Relaxed structures: La2ScFeO6

Films of La2ScFeO6 with (11-20) faces were cut to different thicknesses. Each has the bulk's composition, and bare surfaces. The in-plane lattice was held at the bulk's, and all atoms relaxed.

The (11-20) surface of La2ScFeO6 (P-6m2), 3.8 Å film, spin-polarized, not the ground state, relaxed in PBE:
20
Lattice="11.7671 0 0 0 6.608 0 0 0 14.9076" pbc="T T F"
O 1.998 3.389 6.458
O 9.769 3.389 6.458
O 4.102 0.961 6.627
O 7.665 0.961 6.627
Sc 0 3.583 6.713
La 3.015 5.505 6.738
La 8.752 5.505 6.738
O 0 5.575 6.705
O 5.884 5.57 6.715
Fe 5.884 0.804 6.985
Fe 5.884 4.108 7.922
Sc 0 0.279 8.195
La 3.015 2.201 8.17
La 8.752 2.201 8.17
O 0 2.271 8.202
O 5.884 2.266 8.193
O 4.102 4.265 8.281
O 7.665 4.265 8.281
O 1.998 0.085 8.45
O 9.769 0.085 8.45

The (11-20) surface of La2ScFeO6 (P-6m2), 5.7 Å film, spin-polarized, not the ground state, relaxed in PBE:
30
Lattice="11.7671 0 0 0 6.608 0 0 0 16.8151" pbc="T T F"
O 1.987 3.418 6.457
O 9.78 3.418 6.457
O 4.141 0.932 6.617
O 7.626 0.932 6.617
La 3.003 5.488 6.552
O 5.884 5.49 6.601
La 8.764 5.488 6.552
Sc 0 3.547 6.748
O 0 5.523 6.793
Fe 5.884 0.702 7.046
O 2.085 0.009 8.408
O 9.682 0.009 8.408
Sc 0 0.086 8.408
O 5.884 2.039 8.408
La 3.126 2.216 8.408
La 8.641 2.216 8.408
O 0 2.322 8.408
O 3.966 4.476 8.408
O 7.801 4.476 8.408
Fe 5.884 4.787 8.408
Fe 5.884 0.702 9.769
O 0 5.523 10.022
Sc 0 3.547 10.068
O 4.141 0.932 10.199
O 7.626 0.932 10.199
O 5.884 5.49 10.214
La 3.003 5.488 10.263
La 8.764 5.488 10.263
O 1.987 3.418 10.359
O 9.78 3.418 10.359

The (11-20) surface of La2ScFeO6 (P-6m2), 7.6 Å film, spin-polarized, not the ground state, relaxed in PBE:
40
Lattice="11.7671 0 0 0 6.608 0 0 0 18.7227" pbc="T T F"
O 1.96 3.363 6.454
O 9.807 3.363 6.454
O 5.884 5.491 6.549
O 4.158 0.903 6.555
O 7.609 0.903 6.555
La 2.904 5.501 6.59
La 8.863 5.501 6.59
Sc 0 3.485 6.838
O 0 5.462 6.893
Fe 5.884 0.651 7.018
La 3.166 2.221 8.274
La 8.601 2.221 8.274
O 3.993 4.48 8.333
O 7.774 4.48 8.333
O 2.072 0.063 8.399
O 9.695 0.063 8.399
O 5.884 1.967 8.396
Fe 5.884 4.796 8.368
Sc 0 0.078 8.473
O 0 2.279 8.501
Sc 0 3.382 10.25
O 0 5.583 10.222
O 2.072 3.367 10.324
O 9.695 3.367 10.324
O 5.884 5.271 10.327
O 3.993 1.176 10.39
O 7.774 1.176 10.39
Fe 5.884 1.492 10.355
La 3.166 5.525 10.449
La 8.601 5.525 10.449
Fe 5.884 3.955 11.704
O 0 2.158 11.83
Sc 0 0.181 11.885
La 2.904 2.197 12.133
La 8.863 2.197 12.133
O 5.884 2.187 12.174
O 4.158 4.207 12.168
O 7.609 4.207 12.168
O 1.96 0.059 12.269
O 9.807 0.059 12.269
